Relaxed structures: BeSnAs2

The amount of In in BeSnAs2 was varied, by putting it in place of one Sn atom in cells of 40 and 16 atoms. In each cell the atoms and the lattice relaxed.

In substituting for Sn in BeSnAs2 (I-42d), 10% In, relaxed in r2SCAN:
{"group": "I-4", "cell": {"a": 12.554, "c": 11.269}, "sites": [["As", "8g", 0.0296, 0.6401, 0.1257], ["As", "8g", 0.0388, 0.1719, 0.8752], ["As", "8g", 0.0604, 0.1287, 0.3743], ["As", "8g", 0.0706, 0.6602, 0.624], ["As", "8g", 0.2278, 0.2394, 0.1245], ["Be", "2b", 0, 0, 0.5], ["Be", "2c", 0, 0.5, 0.25], ["Be", "8g", 0.0988, 0.2999, 0.999], ["Be", "8g", 0.0988, 0.7992, 0.7502], ["In", "2a", 0, 0, 0], ["Sn", "2d", 0, 0.5, 0.75], ["Sn", "8g", 0.1008, 0.2995, 0.4998], ["Sn", "8g", 0.1016, 0.802, 0.2492]]}

In substituting for Sn in BeSnAs2 (I-42d), 10% In, relaxed in PBEsol:
{"group": "I-4", "cell": {"a": 12.481, "c": 11.222}, "sites": [["As", "8g", 0.0283, 0.6394, 0.1257], ["As", "8g", 0.0378, 0.173, 0.8755], ["As", "8g", 0.0611, 0.1272, 0.3743], ["As", "8g", 0.0721, 0.6609, 0.6239], ["As", "8g", 0.2262, 0.2387, 0.1246], ["Be", "2b", 0, 0, 0.5], ["Be", "2c", 0, 0.5, 0.25], ["Be", "8g", 0.0987, 0.3, 0.9992], ["Be", "8g", 0.099, 0.7991, 0.7501], ["In", "2a", 0, 0, 0], ["Sn", "2d", 0, 0.5, 0.75], ["Sn", "8g", 0.1008, 0.2994, 0.4999], ["Sn", "8g", 0.1017, 0.8021, 0.2491]]}

In substituting for Sn in BeSnAs2 (I-42d), 10% In, relaxed in r2SCAN+rVV10:
{"group": "I-4", "cell": {"a": 12.51, "c": 11.227}, "sites": [["As", "8g", 0.0294, 0.64, 0.1257], ["As", "8g", 0.0386, 0.1721, 0.8753], ["As", "8g", 0.0605, 0.1285, 0.3743], ["As", "8g", 0.0708, 0.6604, 0.6239], ["As", "8g", 0.2275, 0.2393, 0.1246], ["Be", "2b", 0, 0, 0.5], ["Be", "2c", 0, 0.5, 0.25], ["Be", "8g", 0.0988, 0.2999, 0.9991], ["Be", "8g", 0.0989, 0.7992, 0.7502], ["In", "2a", 0, 0, 0], ["Sn", "2d", 0, 0.5, 0.75], ["Sn", "8g", 0.1008, 0.2995, 0.4998], ["Sn", "8g", 0.1016, 0.802, 0.2491]]}

In substituting for Sn in BeSnAs2 (I-42d), 25% In, relaxed in r2SCAN:
16
Lattice="-3.9458 -5.6833 -0.001 -3.9458 5.6833 -0.001 -0.0019 0 -7.9096" pbc="T T T"
As -2.192 -1.435 -7.69
As -4.152 1.429 -6.143
Sn -5.886 -2.842 -5.949
Be -1.998 -2.838 -5.923
As -3.729 -4.273 -5.713
As -1.758 -1.413 -4.154
Be -3.947 -5.671 -3.956
Sn -3.947 0.008 -3.956
As -6.135 -1.413 -3.758
As -4.165 -4.273 -2.199
Be -5.895 -2.838 -1.988
Sn -2.008 -2.842 -1.963
As -3.741 1.429 -1.768
As -5.701 -1.435 -0.222
Be -3.946 -0.006 -0.001
In -3.946 5.679 -0.001

In substituting for Sn in BeSnAs2 (I-42d), 25% In, relaxed in PBEsol:
16
Lattice="-3.9302 -5.6447 -0.0028 -3.9302 5.6447 -0.0028 -0.0056 0 -7.8643" pbc="T T T"
As -2.195 -1.417 -7.63
As -4.152 1.421 -6.126
Sn -5.865 -2.825 -5.922
Be -1.989 -2.82 -5.888
As -3.701 -4.244 -5.673
As -1.738 -1.403 -4.143
Be -3.933 -5.634 -3.935
Sn -3.933 0.006 -3.935
As -6.128 -1.403 -3.727
As -4.165 -4.244 -2.197
Be -5.877 -2.82 -1.982
Sn -2.001 -2.825 -1.948
As -3.714 1.421 -1.744
As -5.671 -1.417 -0.24
Be -3.93 -0.013 -0.003
In -3.93 5.638 -0.003

In substituting for Sn in BeSnAs2 (I-42d), 25% In, relaxed in r2SCAN+rVV10:
16
Lattice="-3.9333 -5.6609 -0.001 -3.9333 5.6609 -0.001 -0.002 0 -7.8817" pbc="T T T"
As -2.187 -1.428 -7.659
As -4.141 1.425 -6.124
Sn -5.867 -2.831 -5.929
Be -1.991 -2.827 -5.902
As -3.714 -4.257 -5.692
As -1.75 -1.408 -4.141
Be -3.934 -5.649 -3.942
Sn -3.934 0.008 -3.942
As -6.118 -1.408 -3.743
As -4.154 -4.257 -2.192
Be -5.877 -2.827 -1.982
Sn -2.002 -2.831 -1.955
As -3.727 1.425 -1.76
As -5.681 -1.428 -0.224
Be -3.933 -0.006 -0.001
In -3.933 5.655 -0.001
